Relaxed structures: MnRh2Cd4

In MnRh2Cd4, every Cd atom was replaced by Al, In or Pb. Each began in the structure of MnRh2Cd4, and the atoms and the lattice relaxed within its symmetry.

MnRh2Cd4 (P4/mmm), spin-polarized, relaxed in PBEsol:
{"group": "P4/mmm", "cell": {"a": 4.393, "c": 6.511}, "sites": [["Cd", "4i", 0, 0.5, 0.2651], ["Mn", "1a", 0, 0, 0], ["Rh", "1b", 0, 0, 0.5], ["Rh", "1c", 0.5, 0.5, 0]]}

MnRh2Cd4 (P4/mmm), spin-polarized, relaxed in r2SCAN+rVV10:
{"group": "P4/mmm", "cell": {"a": 4.421, "c": 6.542}, "sites": [["Cd", "4i", 0, 0.5, 0.2675], ["Mn", "1a", 0, 0, 0], ["Rh", "1b", 0, 0, 0.5], ["Rh", "1c", 0.5, 0.5, 0]]}

MnRh2Al4 (P4/mmm), spin-polarized, relaxed in PBEsol:
{"group": "P4/mmm", "cell": {"a": 4.141, "c": 5.825}, "sites": [["Al", "4i", 0, 0.5, 0.2552], ["Mn", "1a", 0, 0, 0], ["Rh", "1b", 0, 0, 0.5], ["Rh", "1c", 0.5, 0.5, 0]]}

MnRh2Al4 (P4/mmm), spin-polarized, relaxed in r2SCAN+rVV10:
{"group": "P4/mmm", "cell": {"a": 4.16, "c": 5.928}, "sites": [["Al", "4i", 0, 0.5, 0.2647], ["Mn", "1a", 0, 0, 0], ["Rh", "1b", 0, 0, 0.5], ["Rh", "1c", 0.5, 0.5, 0]]}

MnRh2In4 (P4/mmm), spin-polarized, relaxed in PBEsol (doubtful: two programs disagree under PBEsol):
{"group": "P4/mmm", "cell": {"a": 4.493, "c": 6.3}, "sites": [["In", "4i", 0, 0.5, 0.2598], ["Mn", "1a", 0, 0, 0], ["Rh", "1b", 0, 0, 0.5], ["Rh", "1c", 0.5, 0.5, 0]]}

MnRh2In4 (P4/mmm), spin-polarized, relaxed in r2SCAN+rVV10:
{"group": "P4/mmm", "cell": {"a": 4.505, "c": 6.387}, "sites": [["In", "4i", 0, 0.5, 0.263], ["Mn", "1a", 0, 0, 0], ["Rh", "1b", 0, 0, 0.5], ["Rh", "1c", 0.5, 0.5, 0]]}

MnRh2Pb4 (P4/mmm), spin-polarized, not the ground state, unstable to distortion according to a learned potential, relaxed in PBEsol:
{"group": "P4/mmm", "cell": {"a": 4.665, "c": 6.785}, "sites": [["Mn", "1a", 0, 0, 0], ["Pb", "4i", 0, 0.5, 0.2571], ["Rh", "1b", 0, 0, 0.5], ["Rh", "1c", 0.5, 0.5, 0]]}

MnRh2Pb4 (P4/mmm), spin-polarized, not the ground state, unstable to distortion according to a learned potential, relaxed in r2SCAN+rVV10:
{"group": "P4/mmm", "cell": {"a": 4.667, "c": 6.899}, "sites": [["Mn", "1a", 0, 0, 0], ["Pb", "4i", 0, 0.5, 0.2602], ["Rh", "1b", 0, 0, 0.5], ["Rh", "1c", 0.5, 0.5, 0]]}

MnRh2Pb4 (P4/mmm), spin-polarized, not the ground state, unstable to distortion according to a learned potential, relaxed in HSE06:
{"group": "P4/mmm", "cell": {"a": 4.677, "c": 6.974}, "sites": [["Mn", "1a", 0, 0, 0], ["Pb", "4i", 0, 0.5, 0.2633], ["Rh", "1b", 0, 0, 0.5], ["Rh", "1c", 0.5, 0.5, 0]]}

MnRh2Al4 (P4/mmm), held on the lattice of MnRh2Cd4, spin-polarized, relaxed in r2SCAN:
{"group": "P4/mmm", "cell": {"a": 4.449, "c": 6.564}, "sites": [["Al", "4i", 0, 0.5, 0.2684], ["Mn", "1a", 0, 0, 0], ["Rh", "1b", 0, 0, 0.5], ["Rh", "1c", 0.5, 0.5, 0]]}

MnRh2Al4 (P4/mmm), held on the lattice of MnRh2Cd4, spin-polarized, relaxed in PBEsol:
{"group": "P4/mmm", "cell": {"a": 4.393, "c": 6.51}, "sites": [["Al", "4i", 0, 0.5, 0.2622], ["Mn", "1a", 0, 0, 0], ["Rh", "1b", 0, 0, 0.5], ["Rh", "1c", 0.5, 0.5, 0]]}

MnRh2Al4 (P4/mmm), held on the lattice of MnRh2Cd4, spin-polarized, relaxed in r2SCAN+rVV10:
{"group": "P4/mmm", "cell": {"a": 4.421, "c": 6.542}, "sites": [["Al", "4i", 0, 0.5, 0.2683], ["Mn", "1a", 0, 0, 0], ["Rh", "1b", 0, 0, 0.5], ["Rh", "1c", 0.5, 0.5, 0]]}
